Tetragonal KCu2VO4 from first principles

This crystal was derived from KAg2VO4 (I-42m) by replacing Ag by Cu.

How was it computed?
The geometry is from HSE06 (our DFT code, 420 eV cutoff) under symmetry constraints. Values from r2SCAN (our DFT code) and the machine-learned potential SevenNet-l3i5 follow a separate relaxation.

Computing times, on virtual CPUs of a shared AMD EPYC server
Method | k-points | One run
HSE06 (our DFT code) | 6×6×6 | 1.9 min on 2 CPUs
r2SCAN (our DFT code) | 6×6×6 | 35 s on 1 CPU
r2SCAN+rVV10 (our DFT code) | 6×6×6 | 27 s on 1 CPU
r2SCAN0 (VASP) | 3×3×3 | not given
SevenNet-l3i5 | n/a | under 1 s on 1 CPU
One run is the wall time to compute the 8-atom cell from scratch, at fixed geometry with those k-points, plus any analysis of its bands, orbitals and charges, which differs between methods. Semilocal runs correct the energies, forces and stresses of r2SCAN0 (VASP) for a coarse k-mesh, and a single run's time leaves them out.

A machine-learned potential finds that this structure, once disturbed, distorts and gains at least 33 meV per atom.

Where are the atoms?
data_KCu2VO4
_symmetry_space_group_name_H-M 'I-42m'
_symmetry_Int_Tables_number 121
_cell_length_a 5.363
_cell_length_b 5.363
_cell_length_c 7.305
_cell_angle_alpha 90
_cell_angle_beta 90
_cell_angle_gamma 90
loop_
_atom_site_label
_atom_site_fract_x
_atom_site_fract_y
_atom_site_fract_z
O1 0.1814 0.1814 0.3592
K1 0 0 0
V1 0 0 0.5
Cu1 0 0.5 0.25

K has 4 O at 2.63 Å; V has 4 O at 1.72 Å; Cu has 4 O at 2.12 Å.

What does the calculation predict?
Property | HSE06 | r2SCAN | SevenNet-l3i5
Band gap (eV) | 2.18 | 0.65 | n/a
Formation energy (eV/atom) | −1.595 | −1.679 | n/a
Volume per atom (Å³) | 13.13 | 12.60 | 13.13
Harmonic-mean electron mass (m_e) | n/a | 1.049 | n/a
Harmonic-mean hole mass (m_e) | n/a | 1.08 | n/a
Highest TO phonon at Γ (cm⁻¹) | 804 | 730 | 715

In HSE06 the gap is direct. SOGGA11 in the program VASP disagrees on the formation energy, giving −1.093 eV/atom.

What is known of its stability?
At 0 K, HSE06 finds no imaginary vibration at the zone centre, though PBEsol in our DFT code finds it unstable against strain.